Computed properties of WTi3CN3 (P3m1)

This crystal was modelled from WMo3CN3 (P3m1; itself made from MoN by substitution) by replacing Mo by Ti.

Method
Structure relaxed by PBE in the program Quantum ESPRESSO. Relaxed separately: the machine-learned potential PET-MAD-S 1.6 and r2SCAN (VASP).

Computing times, on virtual CPUs of a shared server
Method | k-points | One run
PBE (Quantum ESPRESSO) | 14×14×3 | 2.8 min on 8 CPUs
r2SCAN (VASP) | 14×14×3 | not given
PET-MAD-S 1.6 | n/a | under 1 s on 1 CPU
One run is the wall time to compute the 8-atom cell from scratch, at fixed geometry with those k-points, plus any analysis of its bands, orbitals and charges, which differs between methods.

The density of states is a broadened average over interpolated bands, and can be 20% or more from the value at the Fermi level itself. The formation energy's elemental references include diamond-cubic C.

Structure
The crystal is trigonal (P3m1). Its primitive cell in JSON:
{"lattice_angstrom": [[0.0, 2.5371, 1.4648], [0.0, -2.5371, 1.4648], [10.9592, 0.0, 0.0]], "species": ["C", "N", "N", "N", "Ti", "Ti", "Ti", "W"], "fractional": [[0.0, 0.0, 0.8774], [0.6667, 0.3333, 0.3719], [0.0, 0.0, 0.6221], [0.6667, 0.3333, 0.1287], [0.3333, 0.6667, 0.7513], [0.3333, 0.6667, 0.5065], [0.3333, 0.6667, 0.992], [0.3333, 0.6667, 0.25]]}

Properties
Formation energy (eV/atom): PBE gives −0.927, PET-MAD-S 1.6 gives −1.135, r2SCAN gives −1.081
Volume per atom (Å³): PBE gives 10.18, PET-MAD-S 1.6 gives 10.09, r2SCAN gives 10.09
Bulk modulus (GPa): PET-MAD-S 1.6 gives 259
Density of states at E_F (states/eV per atom): PBE gives 0.65, r2SCAN gives 0.62

It has no band gap in PBE, and the states at the Fermi level are mainly Ti d.

Stability
At 0 K, PET-MAD-S 1.6 finds no imaginary vibration in a supercell of 32 atoms.